Relaxed structures: Hf4ZrN5

One point defect at a time was put into Hf4ZrN5: N vacancy (site 1 of 3); Zr-on-Hf antisite (site 2 of 2); C interstitial. The perfect cell has 30 atoms. Its lattice was held, and the atoms relaxed.

A neutral N vacancy (site 1 of 3) in Hf4ZrN5 (R-3m), 30-atom cell, relaxed in PBEsol (VASP):
{"group": "C2/m", "cell": {"a": 5.515, "b": 9.553, "c": 13.136, "beta": 98.05}, "sites": [["Hf", "4i", 0.0998, 0, 0.2982], ["Hf", "4i", 0.1911, 0.5, 0.0998], ["Hf", "8j", 0.0995, 0.3333, 0.2987], ["Hf", "8j", 0.2042, 0.1711, 0.0998], ["N", "4g", 0, 0.3331, 0], ["N", "4i", 0.1005, 0.5, 0.8003], ["N", "4i", 0.2001, 0, 0.6047], ["N", "8j", 0.0999, 0.1667, 0.8001], ["N", "8j", 0.2025, 0.3341, 0.6053], ["Zr", "2d", 0, 0.5, 0.5], ["Zr", "4h", 0, 0.1675, 0.5]]}

A neutral Zr-on-Hf antisite (site 2 of 2) in Hf4ZrN5 (R-3m), 30-atom cell, relaxed in PBEsol (VASP):
30
Lattice="4.7763 -2.7576 0 4.7763 2.7576 0 -1.5921 0.9192 13.0063" pbc="T T T"
N 3.184 0.001 0.002
N 6.369 0 0.005
N 4.776 2.757 0.002
Hf 1.592 0.922 1.292
Hf 4.778 0.918 1.291
Hf 7.958 0.918 1.292
N 1.593 -0.919 2.589
N 4.776 -0.92 2.589
N 3.184 1.838 2.589
Hf 3.186 0.001 3.887
Hf 6.367 0.001 3.888
Hf 4.776 2.755 3.887
N 3.184 -1.839 5.14
N 1.593 0.919 5.14
N 4.776 0.92 5.134
Zr 4.776 -0.911 6.499
Zr 3.192 1.834 6.5
Zr 6.361 1.834 6.499
N 0 0.031 7.846
N 3.157 -0.015 7.846
N 6.396 -0.016 7.847
Hf 3.184 -1.838 9.115
Hf 1.591 0.919 9.115
Zr 4.776 0.919 9.118
N 1.618 -0.905 10.435
N 4.777 -0.949 10.435
N 3.158 1.854 10.435
Hf 3.189 0.003 11.721
Hf 6.363 0.003 11.72
Hf 4.776 2.752 11.721

A neutral C interstitial in Hf4ZrN5 (R-3m), 30-atom cell, relaxed in PBEsol (VASP):
31
Lattice="4.7763 -2.7576 0 4.7763 2.7576 0 -1.5921 0.9192 13.0063" pbc="T T T"
Hf 3.236 -1.857 1.223
Hf 4.818 0.884 1.223
Hf 1.655 0.883 1.262
N 4.819 -0.944 2.39
N 1.698 -0.942 2.552
N 3.257 1.758 2.552
Hf 6.526 0.013 3.786
Hf 4.844 2.614 3.786
Hf 3.378 -0.112 3.972
N 5.28 -1.21 4.756
N 7.828 0.844 5.241
C 1.694 0.86 5.168
N 4.775 1.071 5.241
Zr 6.354 1.814 6.574
Zr 3.198 1.863 6.574
Zr 4.754 -0.906 6.69
N 0.011 -0.001 7.94
N 3.18 0.003 7.938
N 6.375 -0.009 7.94
Hf 1.607 0.91 9.167
Hf 4.791 0.927 9.166
Hf 7.961 0.902 9.166
N 4.796 -0.931 10.442
N 3.209 1.827 10.45
N 6.39 1.823 10.45
Hf 0.035 -0.016 11.718
Hf 3.22 -0.021 11.72
Hf 6.399 -0.022 11.718
N -1.544 0.898 12.979
N 1.636 0.894 12.974
N 4.818 0.888 12.979
